Ba2AgAu4Bi3 (P-4m2)

This crystal was built from Ba2AgAu4Sb3 (P-4m2) by replacing Sb by Bi.

How was it computed?
The geometry is from r2SCAN (our DFT code, 500 eV cutoff) under symmetry constraints. Values from PBEsol (our DFT code), the machine-learned potential PET-OMAD-S and PBEsol+D3(BJ) (GPAW) follow a separate relaxation.

Computing times, on virtual CPUs of a shared AMD EPYC server
Method | k-points | One run
r2SCAN (our DFT code) | 7×7×3 | 92 s on 1 CPU
PBEsol (our DFT code) | 7×7×3 | 50 s on 1 CPU
PBEsol+D3(BJ) (GPAW) | 7×7×3 | not given
mBEEF (VASP) | 7×7×3 | not given
rSCAN (GPAW) | 7×7×3 | not given
HSE06 (our DFT code) | 7×7×3 | 83 s on 8 CPUs
PET-OMAD-S | n/a | under 1 s on 1 CPU
One run is the wall time to compute the 10-atom cell from scratch, at fixed geometry with those k-points, plus any analysis of its bands, orbitals and charges, which differs between methods.

A machine-learned potential finds that this structure, once disturbed, distorts and gains at least 13 meV per atom. The density of states is a broadened average over interpolated bands, and can be 20% or more from the value at the Fermi level itself.

Where are the atoms?
The crystal is tetragonal (P-4m2). Its primitive cell in POSCAR format:
Ba2AgAu4Bi3
1.0
4.9782 0 0
0 4.9782 0
0 0 11.2494
Ag Bi Ba Au
1 3 2 4
Direct
0 0 0
0.5 0.5 0
0 0.5 0.6308
0.5 0 0.3692
0 0.5 0.2562
0.5 0 0.7438
0.5 0.5 0.5
0 0 0.5
0 0.5 0.8794
0.5 0 0.1206

What is known of its stability?
At 0 K, r2SCAN finds it unstable, with imaginary vibration at the zone centre (down to 32i cm⁻¹).

What does the calculation predict?
Formation energy (eV/atom): r2SCAN gives −0.532, PBEsol gives −0.476, PET-OMAD-S gives −0.448, PBEsol+D3(BJ) gives −0.475
Volume per atom (Å³): r2SCAN gives 27.88, PBEsol gives 26.93, PET-OMAD-S gives 26.85, PBEsol+D3(BJ) gives 25.78
Density of states at E_F (states/eV per atom): r2SCAN gives 0.30, PBEsol gives 0.30, PBEsol+D3(BJ) gives 0.29
Highest phonon at Γ (cm⁻¹): r2SCAN gives 123, PBEsol gives 130, PET-OMAD-S gives 129

It has no band gap in r2SCAN. It has none in HSE06 either.